Tetragonal SrCaMg6 from first principles

SrCaMg6 was modelled from SrCaAg6 (Pmm2) by replacing Ag by Mg.

How was it computed?
Structure relaxed by r2SCAN in the program VASP. Also run on that structure: the hybrid HSE06 (VASP). Relaxed separately: PBEsol (VASP) and the machine-learned potential PET-OMat-S.

Computing times, on virtual CPUs of a shared Intel Xeon server
Method | k-points | One run
r2SCAN (VASP) | 8×6×7 | not given
r2SCAN (GPAW) | 8×6×7 | 5.1 min on 8 CPUs
PBEsol (VASP) | 8×6×7 | not given
MS1 (VASP) | 8×6×7 | not given
LAK (VASP) | 8×6×7 | not given
HSE06 (VASP) | 6×6×6 | not given
PET-OMat-S | n/a | under 1 s on 1 CPU
One run is the wall time to compute the 8-atom cell from scratch, at fixed geometry with those k-points, plus any analysis of its bands, orbitals and charges, which differs between methods. HSE06 (VASP) takes its exact exchange from every second k-point along each axis.

The cell's proportions changed by 28% as it relaxed. HSE06 tends to make a metal's bands too wide and its moments too large, so a GGA is often nearer to measurement. The density of states is a broadened average over interpolated bands, and can be 20% or more from the value at the Fermi level itself.

Where are the atoms?
The crystal is tetragonal (P4/mmm). Its primitive cell in POSCAR format:
SrCaMg6
1.0
5.3416 0 0
0 7.5908 0
0 0 5.3416
Ca Sr Mg
1 1 6
Direct
0.5 0.5 0.3957
0 0 0.8957
0 0.5 0.8957
0.5 0 0.3957
0 0.2596 0.3957
0 0.7404 0.3957
0.5 0.2596 0.8957
0.5 0.7404 0.8957

What does the calculation predict?
Property | Method and value
Formation energy (eV/atom) | r2SCAN gives −0.030, PBEsol gives −0.043, PET-OMat-S gives −0.027
Volume per atom (Å³) | r2SCAN gives 27.07, PBEsol gives 26.54, PET-OMat-S gives 27.04
Bulk modulus (GPa) | PET-OMat-S gives 29
Density of states within 0.4 eV of E_F (states/eV per atom) | r2SCAN gives 0.53, HSE06 gives 0.46, PBEsol gives 0.59

It has no band gap in r2SCAN. It has none in HSE06 either.

What is known of its stability?
At 0 K, PET-OMat-S finds a vibration that is very soft or unstable.